Relaxed structures: InP

Biaxial strain was applied to InP in the (110) plane. Positive strain is tensile. The atoms and the rest of the lattice relaxed, so that the only stress is the imposed one.

InP (F-43m), relaxed in TM (VASP):
{"group": "F-43m", "cell": {"a": 5.878}, "sites": [["In", "4a", 0, 0, 0], ["P", "4c", 0.25, 0.25, 0.25]]}

InP (F-43m), -0.75% biaxial strain in the (110) plane, relaxed in r2SCAN (VASP):
{"group": "Imm2", "cell": {"a": 4.144, "b": 4.197, "c": 5.861}, "sites": [["In", "2a", 0, 0, 0.9989], ["P", "2b", 0, 0.5, 0.7511]]}

InP (F-43m), -0.75% biaxial strain in the (110) plane, relaxed in PBEsol (VASP):
{"group": "Imm2", "cell": {"a": 4.126, "b": 4.18, "c": 5.835}, "sites": [["In", "2a", 0, 0, 0.9989], ["P", "2b", 0, 0.5, 0.7511]]}

InP (F-43m), -0.75% biaxial strain in the (110) plane, relaxed in TM (VASP):
{"group": "Imm2", "cell": {"a": 4.126, "b": 4.181, "c": 5.834}, "sites": [["In", "2a", 0, 0, 0.9989], ["P", "2b", 0, 0.5, 0.7511]]}

InP (F-43m), -0.75% biaxial strain in the (110) plane, relaxed in LDA (SIESTA):
{"group": "Imm2", "cell": {"a": 4.111, "b": 4.164, "c": 5.814}, "sites": [["In", "2a", 0, 0, 0.9989], ["P", "2b", 0, 0.5, 0.7511]]}

InP (F-43m), -1.5% biaxial strain in the (110) plane, relaxed in r2SCAN (VASP):
{"group": "Imm2", "cell": {"a": 4.113, "b": 4.22, "c": 5.816}, "sites": [["In", "2a", 0, 0, 0.9977], ["P", "2b", 0, 0.5, 0.7523]]}

InP (F-43m), -1.5% biaxial strain in the (110) plane, relaxed in PBEsol (VASP):
{"group": "Imm2", "cell": {"a": 4.095, "b": 4.204, "c": 5.791}, "sites": [["In", "2a", 0, 0, 0.9976], ["P", "2b", 0, 0.5, 0.7524]]}

InP (F-43m), -1.5% biaxial strain in the (110) plane, relaxed in TM (VASP):
{"group": "Imm2", "cell": {"a": 4.094, "b": 4.207, "c": 5.79}, "sites": [["In", "2a", 0, 0, 0.9975], ["P", "2b", 0, 0.5, 0.7525]]}

InP (F-43m), -1.5% biaxial strain in the (110) plane, relaxed in LDA (SIESTA):
{"group": "Imm2", "cell": {"a": 4.08, "b": 4.188, "c": 5.77}, "sites": [["In", "2a", 0, 0, 0.9976], ["P", "2b", 0, 0.5, 0.7524]]}

InP (F-43m), -2.25% biaxial strain in the (110) plane, relaxed in r2SCAN (VASP):
{"group": "Imm2", "cell": {"a": 4.081, "b": 4.245, "c": 5.772}, "sites": [["In", "2a", 0, 0, 0.9964], ["P", "2b", 0, 0.5, 0.7536]]}

InP (F-43m), -2.25% biaxial strain in the (110) plane, relaxed in PBEsol (VASP):
{"group": "Imm2", "cell": {"a": 4.064, "b": 4.229, "c": 5.747}, "sites": [["In", "2a", 0, 0, 0.0037], ["P", "2b", 0, 0.5, 0.2463]]}

InP (F-43m), -2.25% biaxial strain in the (110) plane, relaxed in TM (VASP):
{"group": "Imm2", "cell": {"a": 4.063, "b": 4.238, "c": 5.746}, "sites": [["In", "2a", 0, 0, 0.0041], ["P", "2b", 0, 0.5, 0.2459]]}

InP (F-43m), -2.25% biaxial strain in the (110) plane, relaxed in LDA (SIESTA):
{"group": "Imm2", "cell": {"a": 4.049, "b": 4.213, "c": 5.726}, "sites": [["In", "2a", 0, 0, 0.0037], ["P", "2b", 0, 0.5, 0.2463]]}

InP (F-43m), -2.25% biaxial strain in the (110) plane, other dimensions held, relaxed in r2SCAN (VASP):
{"group": "Imm2", "cell": {"a": 4.081, "b": 4.175, "c": 5.772}, "sites": [["In", "2a", 0, 0, 0.9979], ["P", "2b", 0, 0.5, 0.7521]]}

InP (F-43m), -2.25% biaxial strain in the (110) plane, other dimensions held, relaxed in PBEsol (VASP):
{"group": "Imm2", "cell": {"a": 4.064, "b": 4.157, "c": 5.747}, "sites": [["In", "2a", 0, 0, 0.0022], ["P", "2b", 0, 0.5, 0.2478]]}

InP (F-43m), -2.25% biaxial strain in the (110) plane, other dimensions held, relaxed in TM (VASP):
{"group": "Imm2", "cell": {"a": 4.063, "b": 4.157, "c": 5.746}, "sites": [["In", "2a", 0, 0, 0.0023], ["P", "2b", 0, 0.5, 0.2477]]}

InP (F-43m), -2.25% biaxial strain in the (110) plane, other dimensions held, relaxed in LDA (SIESTA):
{"group": "Imm2", "cell": {"a": 4.049, "b": 4.142, "c": 5.726}, "sites": [["In", "2a", 0, 0, 0.0022], ["P", "2b", 0, 0.5, 0.2478]]}
